Relaxed structures: ThNi2Ge2

Biaxial strain was applied to ThNi2Ge2 in the (001) plane. Positive strain is tensile. Indices refer to the conventional cell of the ordered crystal (I4/mmm). The atoms and the rest of the lattice relaxed, so that the only stress is the imposed one.

ThNi2Ge2 (I4/mmm), relaxed in r2SCAN (our DFT code):
{"group": "I4/mmm", "cell": {"a": 4.163, "c": 9.669}, "sites": [["Ge", "4e", 0, 0, 0.3668], ["Ni", "4d", 0, 0.5, 0.25], ["Th", "2a", 0, 0, 0]]}

ThNi2Ge2 (I4/mmm), relaxed in PBEsol (our DFT code):
{"group": "I4/mmm", "cell": {"a": 4.134, "c": 9.602}, "sites": [["Ge", "4e", 0, 0, 0.3676], ["Ni", "4d", 0, 0.5, 0.25], ["Th", "2a", 0, 0, 0]]}

ThNi2Ge2 (I4/mmm), relaxed in AM05 (VASP):
{"group": "I4/mmm", "cell": {"a": 4.133, "c": 9.612}, "sites": [["Ge", "4e", 0, 0, 0.3674], ["Ni", "4d", 0, 0.5, 0.25], ["Th", "2a", 0, 0, 0]]}

ThNi2Ge2 (I4/mmm), -0.75% biaxial strain in the (001) plane, relaxed in r2SCAN (our DFT code):
{"group": "I4/mmm", "cell": {"a": 4.132, "c": 9.74}, "sites": [["Ge", "4e", 0, 0, 0.3674], ["Ni", "4d", 0, 0.5, 0.25], ["Th", "2a", 0, 0, 0]]}

ThNi2Ge2 (I4/mmm), -0.75% biaxial strain in the (001) plane, relaxed in PBEsol (our DFT code):
{"group": "I4/mmm", "cell": {"a": 4.103, "c": 9.68}, "sites": [["Ge", "4e", 0, 0, 0.3684], ["Ni", "4d", 0, 0.5, 0.25], ["Th", "2a", 0, 0, 0]]}

ThNi2Ge2 (I4/mmm), -0.75% biaxial strain in the (001) plane, relaxed in AM05 (VASP):
{"group": "I4/mmm", "cell": {"a": 4.102, "c": 9.689}, "sites": [["Ge", "4e", 0, 0, 0.3682], ["Ni", "4d", 0, 0.5, 0.25], ["Th", "2a", 0, 0, 0]]}

ThNi2Ge2 (I4/mmm), +0.75% biaxial strain in the (001) plane, relaxed in r2SCAN (our DFT code):
{"group": "I4/mmm", "cell": {"a": 4.195, "c": 9.598}, "sites": [["Ge", "4e", 0, 0, 0.3661], ["Ni", "4d", 0, 0.5, 0.25], ["Th", "2a", 0, 0, 0]]}

ThNi2Ge2 (I4/mmm), +0.75% biaxial strain in the (001) plane, relaxed in PBEsol (our DFT code):
{"group": "I4/mmm", "cell": {"a": 4.165, "c": 9.531}, "sites": [["Ge", "4e", 0, 0, 0.3669], ["Ni", "4d", 0, 0.5, 0.25], ["Th", "2a", 0, 0, 0]]}

ThNi2Ge2 (I4/mmm), +0.75% biaxial strain in the (001) plane, relaxed in AM05 (VASP):
{"group": "I4/mmm", "cell": {"a": 4.164, "c": 9.541}, "sites": [["Ge", "4e", 0, 0, 0.3666], ["Ni", "4d", 0, 0.5, 0.25], ["Th", "2a", 0, 0, 0]]}

ThNi2Ge2 (I4/mmm), +1.5% biaxial strain in the (001) plane, relaxed in r2SCAN (our DFT code):
{"group": "I4/mmm", "cell": {"a": 4.226, "c": 9.533}, "sites": [["Ge", "4e", 0, 0, 0.3654], ["Ni", "4d", 0, 0.5, 0.25], ["Th", "2a", 0, 0, 0]]}

ThNi2Ge2 (I4/mmm), +1.5% biaxial strain in the (001) plane, relaxed in PBEsol (our DFT code):
{"group": "I4/mmm", "cell": {"a": 4.196, "c": 9.463}, "sites": [["Ge", "4e", 0, 0, 0.3661], ["Ni", "4d", 0, 0.5, 0.25], ["Th", "2a", 0, 0, 0]]}

ThNi2Ge2 (I4/mmm), +1.5% biaxial strain in the (001) plane, relaxed in AM05 (VASP):
{"group": "I4/mmm", "cell": {"a": 4.195, "c": 9.473}, "sites": [["Ge", "4e", 0, 0, 0.3659], ["Ni", "4d", 0, 0.5, 0.25], ["Th", "2a", 0, 0, 0]]}

ThNi2Ge2 (I4/mmm), +1.5% biaxial strain in the (001) plane, other dimensions held, relaxed in r2SCAN (our DFT code):
{"group": "I4/mmm", "cell": {"a": 4.226, "c": 9.666}, "sites": [["Ge", "4e", 0, 0, 0.3654], ["Ni", "4d", 0, 0.5, 0.25], ["Th", "2a", 0, 0, 0]]}

ThNi2Ge2 (I4/mmm), +1.5% biaxial strain in the (001) plane, other dimensions held, relaxed in PBEsol (our DFT code):
{"group": "I4/mmm", "cell": {"a": 4.196, "c": 9.601}, "sites": [["Ge", "4e", 0, 0, 0.3663], ["Ni", "4d", 0, 0.5, 0.25], ["Th", "2a", 0, 0, 0]]}

ThNi2Ge2 (I4/mmm), +1.5% biaxial strain in the (001) plane, other dimensions held, relaxed in AM05 (VASP):
{"group": "I4/mmm", "cell": {"a": 4.195, "c": 9.611}, "sites": [["Ge", "4e", 0, 0, 0.3661], ["Ni", "4d", 0, 0.5, 0.25], ["Th", "2a", 0, 0, 0]]}
